Relaxed structures: TiSiC2

Films of TiSiC2 with (100) faces were cut to different thicknesses. Each has the bulk's composition, and bare surfaces. Indices refer to the conventional cell of the ordered crystal (P-4m2). The in-plane lattice was held at the bulk's, and all atoms relaxed.

The (100) surface of TiSiC2 (P-4m2), 4.8 Å film, relaxed in r2SCAN (VASP):
12
Lattice="3.1824 0 0 0 9.2615 0 0 0 16.1703" pbc="T T F"
C 0 2.488 6.44
Ti 1.591 8.081 6.471
C 0 6.969 6.684
Si 1.591 3.269 6.777
C 1.591 0.03 8.085
Ti 0 1.216 8.085
C 1.591 4.659 8.085
Si 0 5.741 8.085
Si 1.591 3.269 9.394
C 0 6.969 9.486
C 0 2.488 9.73
Ti 1.591 8.081 9.699

The (100) surface of TiSiC2 (P-4m2), 4.8 Å film, relaxed in PBEsol (VASP):
12
Lattice="3.1704 0 0 0 9.2306 0 0 0 16.1703" pbc="T T F"
C 0 2.447 6.437
Ti 1.585 8.082 6.471
C 0 6.975 6.696
Si 1.585 3.241 6.781
C 1.585 0.025 8.085
Ti 0 1.202 8.085
C 1.585 4.637 8.085
Si 0 5.727 8.085
Si 1.585 3.241 9.389
C 0 6.975 9.474
C 0 2.447 9.733
Ti 1.585 8.082 9.699

The (100) surface of TiSiC2 (P-4m2), 7.9 Å film, relaxed in r2SCAN (VASP):
20
Lattice="3.1824 0 0 0 9.2615 0 0 0 19.3406" pbc="T T F"
Ti 1.591 8.051 6.406
C 0 2.521 6.491
C 0 6.964 6.678
Si 1.591 3.311 6.827
Ti 0 1.182 8.027
C 1.591 9.245 8.026
C 1.591 4.669 8.087
Si 0 5.755 8.082
C 0 2.484 9.67
Si 1.591 3.527 9.67
C 0 6.756 9.67
Ti 1.591 8.032 9.67
Ti 0 1.182 11.313
C 1.591 4.669 11.254
Si 0 5.755 11.259
C 1.591 9.245 11.315
Si 1.591 3.311 12.513
C 0 6.964 12.662
C 0 2.521 12.85
Ti 1.591 8.051 12.935

The (100) surface of TiSiC2 (P-4m2), 7.9 Å film, relaxed in PBEsol (VASP):
20
Lattice="3.1704 0 0 0 9.2306 0 0 0 19.3406" pbc="T T F"
Ti 1.585 8.07 6.412
C 0 2.459 6.505
C 0 6.985 6.689
Si 1.585 3.262 6.853
C 1.585 9.208 8.049
Ti 0 1.165 8.062
C 1.585 4.657 8.075
Si 0 5.748 8.075
C 0 2.484 9.67
Si 1.585 3.53 9.67
C 0 6.732 9.67
Ti 1.585 7.998 9.67
Ti 0 1.165 11.279
C 1.585 4.657 11.265
Si 0 5.748 11.265
C 1.585 9.208 11.291
Si 1.585 3.262 12.488
C 0 6.985 12.652
C 0 2.459 12.835
Ti 1.585 8.07 12.929

The (100) surface of TiSiC2 (P-4m2), 11.1 Å film, relaxed in r2SCAN (VASP):
28
Lattice="3.1824 0 0 0 9.2615 0 0 0 22.511" pbc="T T F"
Ti 1.591 8.031 6.395
C 0 2.565 6.475
C 0 6.955 6.713
Si 1.591 3.345 6.826
C 1.591 0.012 7.97
Ti 0 1.205 7.985
C 1.591 4.666 8.117
Si 0 5.742 8.114
Ti 1.591 8.033 9.608
C 0 2.472 9.663
Si 1.591 3.513 9.705
C 0 6.763 9.697
Ti 0 1.186 11.255
C 1.591 4.63 11.255
Si 0 5.723 11.255
C 1.591 9.208 11.255
C 0 2.472 12.848
Si 1.591 3.513 12.806
C 0 6.763 12.814
Ti 1.591 8.033 12.903
C 1.591 4.666 14.394
Si 0 5.742 14.397
C 1.591 0.012 14.541
Ti 0 1.205 14.526
Si 1.591 3.345 15.685
C 0 6.955 15.798
C 0 2.565 16.036
Ti 1.591 8.031 16.116

The (100) surface of TiSiC2 (P-4m2), 11.1 Å film, relaxed in PBEsol (VASP):
28
Lattice="3.1704 0 0 0 9.2306 0 0 0 22.511" pbc="T T F"
Ti 1.585 8.053 6.407
C 0 2.499 6.493
C 0 6.976 6.728
Si 1.585 3.293 6.854
C 1.585 0.007 8.002
Ti 0 1.187 8.028
C 1.585 4.65 8.112
Si 0 5.733 8.111
Ti 1.585 8.009 9.616
C 0 2.461 9.675
Si 1.585 3.503 9.708
C 0 6.749 9.697
Ti 0 1.175 11.255
C 1.585 4.622 11.255
Si 0 5.713 11.255
C 1.585 9.176 11.255
C 0 2.461 12.836
Si 1.585 3.503 12.803
C 0 6.749 12.814
Ti 1.585 8.009 12.895
C 1.585 4.65 14.399
Si 0 5.733 14.4
C 1.585 0.007 14.509
Ti 0 1.187 14.483
Si 1.585 3.293 15.657
C 0 6.976 15.783
C 0 2.499 16.018
Ti 1.585 8.053 16.104

The (100) surface of TiSiC2 (P-4m2), 14.3 Å film, relaxed in r2SCAN (VASP):
36
Lattice="3.1824 0 0 0 9.2615 0 0 0 25.6813" pbc="T T F"
Ti 1.591 8.032 6.388
C 0 2.59 6.464
C 0 6.96 6.729
Si 1.591 3.365 6.823
C 1.591 0.027 7.943
Ti 0 1.22 7.963
C 1.591 4.674 8.125
Si 0 5.745 8.128
C 0 2.481 9.648
Ti 1.591 8.032 9.58
Si 1.591 3.519 9.708
C 0 6.763 9.717
Ti 0 1.194 11.225
C 1.591 9.22 11.208
C 1.591 4.616 11.272
Si 0 5.707 11.274
C 0 2.458 12.841
Si 1.591 3.504 12.841
C 0 6.75 12.841
Ti 1.591 8.021 12.841
C 1.591 4.616 14.409
Si 0 5.707 14.408
Ti 0 1.194 14.457
C 1.591 9.22 14.474
C 0 2.481 16.034
Si 1.591 3.519 15.973
C 0 6.763 15.965
Ti 1.591 8.032 16.102
C 1.591 4.674 17.556
Si 0 5.745 17.553
C 1.591 0.027 17.738
Ti 0 1.22 17.719
Si 1.591 3.365 18.858
C 0 6.96 18.953
C 0 2.59 19.218
Ti 1.591 8.032 19.293

The (100) surface of TiSiC2 (P-4m2), 14.3 Å film, relaxed in PBEsol (VASP):
36
Lattice="3.1704 0 0 0 9.2306 0 0 0 25.6813" pbc="T T F"
Ti 1.585 8.045 6.407
C 0 2.529 6.487
C 0 6.975 6.749
Si 1.585 3.317 6.857
C 1.585 0.022 7.979
Ti 0 1.203 8.008
C 1.585 4.659 8.128
Si 0 5.735 8.133
Ti 1.585 8.008 9.592
C 0 2.469 9.664
Si 1.585 3.509 9.718
C 0 6.749 9.723
Ti 0 1.182 11.232
C 1.585 9.19 11.213
C 1.585 4.605 11.279
Si 0 5.697 11.279
C 0 2.437 12.841
Si 1.585 3.486 12.841
C 0 6.746 12.841
Ti 1.585 8.007 12.841
Ti 0 1.182 14.45
C 1.585 4.605 14.402
Si 0 5.697 14.402
C 1.585 9.19 14.468
C 0 2.469 16.018
Si 1.585 3.509 15.964
C 0 6.749 15.959
Ti 1.585 8.008 16.089
Si 0 5.735 17.548
C 1.585 4.659 17.553
C 1.585 0.022 17.702
Ti 0 1.203 17.673
Si 1.585 3.317 18.824
C 0 6.975 18.932
C 0 2.529 19.194
Ti 1.585 8.045 19.275
